Magnetic moments of Ba4CoFe8O17 (C2)

The starting structure is that of Ca4Fe9O17 (C2), with the Fe on one of its sites replaced by Co, and Ca replaced by Ba.

Method
VASP relaxed the atoms and the lattice in PBE+U, with PBE PAW potentials (O, Fe_pv, Co, Ba_sv_GW), a 520 eV cutoff, Gaussian smearing of 0.05 eV, U = 5.3 eV on Fe d, U = 3.32 eV on Co d and 4×4×2 k-points along the computed cell's own vectors. r2SCAN was run once at that geometry, with no U, from the same starting spins. The spins are collinear and spin–orbit coupling is left out, so no moment has an orbital part. An atom's moment is the part within a sphere round it, so the atoms' moments needn't add up to the cell's. In a test, such moments on V to Ni lay typically 0.2 to 0.4 μB from measured ordered moments. In a test, a search of spin orders like the one below ended with antiparallel spins for three in four known antiferromagnets, and with parallel ones for seven in eight ferromagnets.

Computing times, on virtual CPUs of a shared server
Method | k-points | Work | Runs | Total CPU time
PBE+U (VASP) | 4×4×2 | 1 cell of 30 atoms, relaxed | 16 | 37 h
r2SCAN (VASP) | 4×4×2 | 1 cell of 30 atoms, fixed geometry | 1 | 3.9 h
A total includes any relaxation, mostly from another method's geometry, and further runs for band edges, spin states, other properties or references, whose cells and meshes can differ.

The PBE+U formation energy is against the pure elements, each relaxed by the same method but with no U on Fe or Co. It includes the fitted corrections of Wang et al. (2021) that the Materials Project uses: −0.687 eV for each O, −2.256 eV for each Fe and −1.638 eV for each Co. In a test on known compounds, such values lay typically 0.05 eV per atom from measured enthalpies, and over 0.18 in one case of ten. It doesn't show whether the crystal is stable against other compounds.

Structure
The crystal is monoclinic (C2). Its 30-atom cell in JSON:
{"lattice_angstrom": [[5.4511, -3.1408, 0.021], [5.4511, 3.1408, 0.021], [-1.7507, 0.0, 12.0531]], "species": ["O", "O", "O", "O", "O", "O", "O", "O", "O", "O", "O", "O", "O", "O", "O", "O", "O", "Fe", "Fe", "Fe", "Fe", "Fe", "Fe", "Fe", "Fe", "Co", "Ba", "Ba", "Ba", "Ba"], "fractional": [[0.8319, 0.8304, 0.9755], [0.1696, 0.1681, 0.0245], [0.8662, 0.1466, 0.8387], [0.8534, 0.1338, 0.1613], [0.1543, 0.4066, 0.8396], [0.5934, 0.8457, 0.1604], [0.4122, 0.8627, 0.8428], [0.1373, 0.5878, 0.1572], [0.5064, 0.4936, 0.0], [0.5985, 0.0921, 0.581], [0.9079, 0.4015, 0.419], [0.0879, 0.614, 0.5843], [0.386, 0.9121, 0.4157], [0.9021, 0.8876, 0.3878], [0.1124, 0.0979, 0.6122], [0.3832, 0.4139, 0.4154], [0.5861, 0.6168, 0.5846], [0.5031, 0.8381, 0.0011], [0.1619, 0.4969, 0.9989], [0.845, 0.155, 0.0], [0.1358, 0.1274, 0.7747], [0.8726, 0.8642, 0.2253], [0.7417, 0.755, 0.49], [0.245, 0.2583, 0.51], [0.2495, 0.7505, 0.5], [0.7464, 0.2536, 0.5], [0.4667, 0.4591, 0.7464], [0.5409, 0.5333, 0.2536], [0.2062, 0.2066, 0.2481], [0.7934, 0.7938, 0.7519]]}

Spin moments in μB, in the same order of atoms:
PBE+U: −0.08 −0.08 0.21 0.21 0.03 0.03 0.03 0.03 −0.07 0.15 0.15 0.08 0.08 0.11 0.11 −0.05 −0.05 −4.22 −4.22 4.24 4.16 4.16 4.28 4.28 −4.25 −2.68 0.01 0.01 0.00 0.00
r2SCAN: −0.10 −0.10 0.27 0.27 0.04 0.04 0.04 0.04 −0.09 0.18 0.18 0.11 0.11 0.16 0.16 −0.07 −0.07 −3.98 −3.98 4.01 3.90 3.90 4.10 4.10 −4.04 −2.62 0.01 0.01 0.00 0.00

Results
Net spin moment of the 30-atom cell: PBE+U gives 7.00 μB, r2SCAN gives 7.00 μB
Formation energy: PBE+U gives −1.988 eV/atom
Volume: PBE+U gives 13.76 Å³ per atom

In PBE+U the state given has antiparallel spins that don't cancel, and a gap at the computed k-points. Its spins started with sizes of 5 μB on Fe and 4 μB on Co. The crystal was first relaxed from a start with parallel spins, and two other patterns of signs were then tried at that geometry. The lower lay 85 meV per atom of Co or Fe below the first state, so it was relaxed in its turn and is the one given. The first had parallel spins, with a net moment of 43.00 μB for this cell. An order that wasn't tried may lie lower. The same was done from low starting moments on Co, which ended 27 meV per atom higher, with up to 1.0 μB on Co. The relaxation kept the symmetry of the atoms and their starting spins. Any distortions of under 0.02 Å were then averaged out.